Relaxed structures: CaMnOS

One point defect at a time was put into CaMnOS: S vacancy; Mn interstitial; H interstitial. The perfect cell has 32 atoms. Its lattice was held, and the atoms relaxed.

CaMnOS (Cmc21), spin-polarized, not the ground state, relaxed in PBEsol:
{"group": "Cmc2_1", "cell": {"a": 3.747, "b": 13.301, "c": 5.707}, "sites": [["Ca", "4a", 0, 0.1612, 0.9974], ["Mn", "4a", 0, 0.4359, 0.9128], ["O", "4a", 0, 0.4318, 0.5607], ["S", "4a", 0, 0.1716, 0.505]]}

CaMnOS (Cmc21), spin-polarized, not the ground state, relaxed in r2SCAN:
{"group": "Cmc2_1", "cell": {"a": 3.78, "b": 13.494, "c": 5.771}, "sites": [["Ca", "4a", 0, 0.1628, 0.9992], ["Mn", "4a", 0, 0.4382, 0.9106], ["O", "4a", 0, 0.4302, 0.559], ["S", "4a", 0, 0.1706, 0.5071]]}

A neutral S vacancy in CaMnOS (Cmc21), 32-atom cell, spin-polarized, not the ground state, relaxed in HSE06:
31
Lattice="-5.6765 -6.7885 0 -1.8922 6.7885 -5.7918 1.8922 -6.7885 -5.7918" pbc="T T T"
O -1.848 0.944 -9.057
O -3.829 -5.852 -9.046
Ca -1.924 -4.614 -8.709
S 0.003 -2.378 -8.698
S -3.799 -2.334 -8.724
Ca -5.676 -4.59 -8.604
Mn -3.792 -7.642 -8.193
Mn -1.888 -0.844 -8.206
O -1.904 -0.928 -6.155
O -3.788 -7.771 -6.137
O 0.021 -7.703 -6.111
O -5.68 -0.932 -6.1
Ca -1.84 -8.934 -5.77
S -5.67 -4.471 -5.794
S -1.811 -4.5 -5.846
Ca -3.792 -2.183 -5.767
Ca -0.045 -2.174 -5.786
S -3.881 2.306 -5.846
Ca -1.891 4.592 -5.766
Mn -3.744 -5.963 -5.29
Mn 0.287 -5.862 -5.327
Mn -5.949 0.908 -5.317
Mn -1.943 0.862 -5.294
O -3.77 -5.855 -3.256
O -1.906 0.93 -3.259
Ca -5.675 -4.64 -2.873
Ca -1.863 -4.607 -2.924
S -3.781 -2.35 -2.904
S 0.009 -2.332 -2.94
Mn -1.882 -0.836 -2.356
Mn -3.789 -7.616 -2.34

A neutral S vacancy in CaMnOS (Cmc21), 32-atom cell, spin-polarized, not the ground state, relaxed in PBEsol:
31
Lattice="-5.6207 -6.6506 0 -1.8736 6.6506 -5.7071 1.8736 -6.6506 -5.7071" pbc="T T T"
O -1.819 0.898 -8.952
O -3.802 -5.761 -8.941
Ca -1.909 -4.547 -8.572
S -3.758 -2.287 -8.573
S 0.002 -2.341 -8.552
Ca -5.619 -4.51 -8.467
Mn -3.758 -7.515 -8.086
Mn -1.862 -0.855 -8.099
O -3.752 -7.586 -6.057
O -1.882 -0.881 -6.077
O 0.023 -7.515 -6.033
O -5.627 -0.883 -6.018
Ca -1.827 -8.731 -5.67
S -5.612 -4.37 -5.686
S -1.784 -4.412 -5.747
Ca -3.751 -2.116 -5.667
Ca -0.041 -2.11 -5.683
S -3.854 2.256 -5.747
Ca -1.874 4.517 -5.664
Mn 0.292 -5.715 -5.267
Mn -5.902 0.918 -5.257
Mn -3.705 -5.801 -5.236
Mn -1.924 0.889 -5.24
O -3.73 -5.761 -3.227
O -1.891 0.886 -3.231
Ca -1.842 -4.54 -2.87
S 0.007 -2.291 -2.874
Ca -5.619 -4.578 -2.795
S -3.744 -2.308 -2.843
Mn -3.755 -7.489 -2.317
Mn -1.864 -0.849 -2.336

A neutral S vacancy in CaMnOS (Cmc21), 32-atom cell, spin-polarized, not the ground state, relaxed in r2SCAN:
31
Lattice="-5.6705 -6.7471 0 -1.8902 6.7471 -5.7708 1.8902 -6.7471 -5.7708" pbc="T T T"
O -3.83 -5.825 -9.026
O -1.84 0.93 -9.038
Ca -1.925 -4.594 -8.676
S 0.003 -2.365 -8.66
S -3.794 -2.314 -8.682
Ca -5.669 -4.561 -8.572
Mn -3.79 -7.6 -8.168
Mn -1.882 -0.843 -8.182
O -3.786 -7.72 -6.118
O 0.023 -7.643 -6.088
O -5.675 -0.916 -6.076
O -1.901 -0.917 -6.137
S -1.804 -4.485 -5.822
S -5.664 -4.449 -5.766
Ca -0.045 -2.159 -5.758
S -3.883 2.282 -5.822
Ca -1.837 -8.873 -5.741
Ca -3.787 -2.165 -5.74
Ca -1.89 4.567 -5.738
Mn -3.739 -5.921 -5.279
Mn 0.308 -5.812 -5.319
Mn -5.963 0.915 -5.307
Mn -1.943 0.865 -5.283
O -3.765 -5.827 -3.251
O -1.906 0.917 -3.254
Ca -5.669 -4.621 -2.85
Ca -1.859 -4.587 -2.912
S -3.777 -2.333 -2.886
S 0.008 -2.312 -2.919
Mn -3.784 -7.573 -2.33
Mn -1.883 -0.836 -2.348

A neutral Mn interstitial in CaMnOS (Cmc21), 32-atom cell, spin-polarized, not the ground state, relaxed in HSE06:
33
Lattice="-5.6765 -6.7885 0 -1.8922 6.7885 -5.7918 1.8922 -6.7885 -5.7918" pbc="T T T"
O -3.754 -5.869 -9.053
O -1.867 0.904 -8.752
Ca -1.951 -4.526 -8.728
S -3.819 -2.297 -8.678
S 0.006 -2.343 -8.726
Ca -5.599 -4.611 -8.624
Mn -3.723 -7.662 -8.223
Mn -1.901 -0.94 -8.051
O -3.754 -7.753 -6.189
O -5.707 -0.989 -6.115
Ca -3.893 -2.278 -5.852
Ca 0.135 -2.332 -5.883
O -1.875 -0.987 -5.878
S -3.763 -11.259 -5.806
Ca -1.871 -8.954 -5.757
O -0.01 -7.652 -5.8
S -5.654 -4.472 -5.832
S -1.866 -4.477 -5.838
S -3.854 2.384 -5.838
Ca -1.947 4.615 -5.822
Mn -1.938 0.994 -5.448
Mn -3.742 -5.981 -5.304
Mn -5.709 0.803 -5.3
Mn 0.014 -5.831 -4.951
Mn -1.76 -1.284 -3.692
O -1.981 0.92 -3.373
O -3.746 -5.861 -3.292
S 0.087 -2.607 -3.051
S -3.794 -2.416 -2.99
Ca -5.629 -4.633 -2.94
Ca -1.923 -4.632 -2.825
Mn -4.145 -7.538 -2.342
Mn -1.786 0.077 -1.653

A neutral Mn interstitial in CaMnOS (Cmc21), 32-atom cell, spin-polarized, not the ground state, relaxed in PBEsol:
33
Lattice="-5.6207 -6.6506 0 -1.8736 6.6506 -5.7071 1.8736 -6.6506 -5.7071" pbc="T T T"
O -3.738 -5.742 -8.893
O -1.889 0.882 -8.808
S 0.022 -2.274 -8.583
Ca -5.609 -4.532 -8.546
Ca -1.923 -4.446 -8.541
S -3.747 -2.23 -8.528
Mn -3.681 -7.497 -8.046
Mn -1.845 -0.868 -7.942
O -3.74 -7.601 -6.041
O -5.639 -0.946 -6.043
Ca 0.106 -2.311 -5.775
O -1.817 -0.985 -5.807
S -3.74 -11.114 -5.746
O 0.013 -7.578 -5.734
S -5.615 -4.386 -5.739
S -1.907 -4.371 -5.698
Ca -3.808 -2.212 -5.701
S -3.812 2.313 -5.736
Ca -1.875 4.47 -5.716
Ca -1.886 -8.818 -5.645
Mn -1.935 0.971 -5.366
Mn -3.752 -5.842 -5.204
Mn -5.618 0.801 -5.187
Mn -0.071 -5.746 -5.081
Mn -1.66 -1.098 -3.729
O -1.957 0.874 -3.29
O -3.765 -5.743 -3.204
S 0.065 -2.428 -2.969
Ca -5.624 -4.519 -2.871
S -3.641 -2.189 -2.876
Ca -1.903 -4.505 -2.817
Mn -3.862 -7.492 -2.34
Mn -1.952 -0.1 -1.674

A neutral Mn interstitial in CaMnOS (Cmc21), 32-atom cell, spin-polarized, not the ground state, relaxed in r2SCAN:
33
Lattice="-5.6705 -6.7471 0 -1.8902 6.7471 -5.7708 1.8902 -6.7471 -5.7708" pbc="T T T"
O -3.741 -5.838 -9.02
Ca -1.946 -4.493 -8.692
S 0.008 -2.316 -8.7
O -1.866 0.892 -8.722
Ca -5.591 -4.596 -8.593
S -3.818 -2.265 -8.644
Mn -3.718 -7.621 -8.191
Mn -1.897 -0.94 -8.018
O -3.762 -7.708 -6.163
O -5.71 -0.973 -6.107
Ca 0.122 -2.326 -5.859
O -1.864 -0.979 -5.856
S -3.761 -11.221 -5.795
O -0.011 -7.614 -5.785
S -1.871 -4.466 -5.812
S -5.649 -4.443 -5.807
Ca -3.879 -2.246 -5.815
S -3.85 2.363 -5.815
Ca -1.945 4.576 -5.808
Ca -1.877 -8.904 -5.733
Mn -1.937 0.993 -5.44
Mn -3.752 -5.944 -5.288
Mn -5.689 0.8 -5.278
Mn 0.01 -5.804 -4.934
Mn -1.708 -1.265 -3.668
O -1.972 0.926 -3.369
O -3.764 -5.828 -3.28
S 0.094 -2.599 -3.032
S -3.762 -2.368 -2.96
Ca -5.632 -4.586 -2.933
Ca -1.926 -4.61 -2.82
Mn -4.149 -7.507 -2.347
Mn -1.807 0.09 -1.646

A neutral H interstitial in CaMnOS (Cmc21), 32-atom cell, spin-polarized, not the ground state, relaxed in HSE06:
33
Lattice="-5.6765 -6.7885 0 -1.8922 6.7885 -5.7918 1.8922 -6.7885 -5.7918" pbc="T T T"
O -3.786 -5.83 -9.003
O -1.88 0.939 -9.01
Ca -1.911 -4.567 -8.67
S 0.004 -2.329 -8.708
S -3.906 -2.208 -8.7
Ca -5.669 -4.582 -8.65
Mn -3.746 -7.636 -8.171
Mn -1.922 -0.853 -8.166
O -3.789 -7.729 -6.135
O 0.031 -7.736 -6.096
O -5.706 -0.951 -6.094
O -1.888 -0.943 -6.128
S -3.774 -11.221 -5.812
Ca -1.885 -8.963 -5.783
S -5.674 -4.461 -5.795
S -1.888 -4.464 -5.834
Ca -3.792 -2.183 -5.781
Ca 0.002 -2.206 -5.793
S -3.8 2.327 -5.811
Ca -1.894 4.546 -5.733
Mn -3.771 -5.948 -5.278
Mn -1.907 0.838 -5.269
Mn 0.019 -5.934 -5.246
Mn -5.694 0.846 -5.241
O -3.768 -5.839 -3.244
O -1.921 0.957 -3.237
S -0.004 -2.47 -2.956
Ca -5.671 -4.584 -2.867
Ca -1.888 -4.596 -2.875
S -3.661 -2.212 -2.912
Mn -4.054 -7.53 -2.302
Mn -1.628 -0.736 -2.303
H -0.004 -0.098 -1.961

A neutral H interstitial in CaMnOS (Cmc21), 32-atom cell, spin-polarized, not the ground state, relaxed in PBEsol:
33
Lattice="-5.6207 -6.6506 0 -1.8736 6.6506 -5.7071 1.8736 -6.6506 -5.7071" pbc="T T T"
O -3.743 -5.742 -8.878
O -1.863 0.884 -8.888
S 0.006 -2.286 -8.563
S -3.884 -2.163 -8.556
Ca -5.614 -4.524 -8.508
Ca -1.894 -4.486 -8.531
Mn -3.699 -7.528 -8.075
Mn -1.911 -0.886 -8.069
O -3.749 -7.548 -6.064
O -1.872 -0.898 -6.055
O 0.028 -7.556 -6.012
O -5.649 -0.911 -6.011
S -3.737 -10.989 -5.707
Ca -1.867 -8.761 -5.683
S -5.619 -4.364 -5.697
S -1.866 -4.362 -5.732
Ca -3.754 -2.118 -5.681
Ca 0.003 -2.135 -5.689
S -3.767 2.287 -5.712
Ca -1.877 4.472 -5.638
Mn -3.732 -5.791 -5.23
Mn 0.018 -5.78 -5.182
Mn -5.636 0.859 -5.175
Mn -1.891 0.857 -5.215
O -3.726 -5.745 -3.226
O -1.91 0.919 -3.213
S -0.003 -2.44 -2.894
S -3.608 -2.169 -2.852
Ca -5.615 -4.514 -2.814
Ca -1.868 -4.531 -2.82
Mn -4.034 -7.394 -2.278
Mn -1.594 -0.738 -2.28
H -0.003 -0.073 -1.924

A neutral H interstitial in CaMnOS (Cmc21), 32-atom cell, spin-polarized, not the ground state, relaxed in r2SCAN:
33
Lattice="-5.6705 -6.7471 0 -1.8902 6.7471 -5.7708 1.8902 -6.7471 -5.7708" pbc="T T T"
O -3.781 -5.801 -8.97
O -1.877 0.922 -8.98
S 0.006 -2.312 -8.673
S -3.909 -2.182 -8.662
Ca -5.664 -4.562 -8.613
Ca -1.912 -4.538 -8.637
Mn -3.74 -7.601 -8.15
Mn -1.92 -0.861 -8.143
O -3.785 -7.678 -6.12
O 0.032 -7.686 -6.076
O -5.702 -0.943 -6.074
O -1.886 -0.934 -6.11
S -3.769 -11.155 -5.778
Ca -1.883 -8.905 -5.757
S -5.668 -4.442 -5.768
S -1.883 -4.442 -5.81
Ca -3.788 -2.167 -5.755
Ca 0.003 -2.189 -5.764
S -3.8 2.306 -5.788
Ca -1.893 4.516 -5.712
Mn -3.764 -5.906 -5.271
Mn -1.909 0.839 -5.26
Mn 0.021 -5.894 -5.23
Mn -5.689 0.843 -5.222
O -3.757 -5.811 -3.247
O -1.929 0.946 -3.237
Ca -5.666 -4.567 -2.85
Ca -1.883 -4.575 -2.863
S -0.004 -2.462 -2.938
S -3.65 -2.19 -2.895
Mn -4.066 -7.477 -2.293
Mn -1.612 -0.725 -2.296
H -0.004 -0.063 -1.951
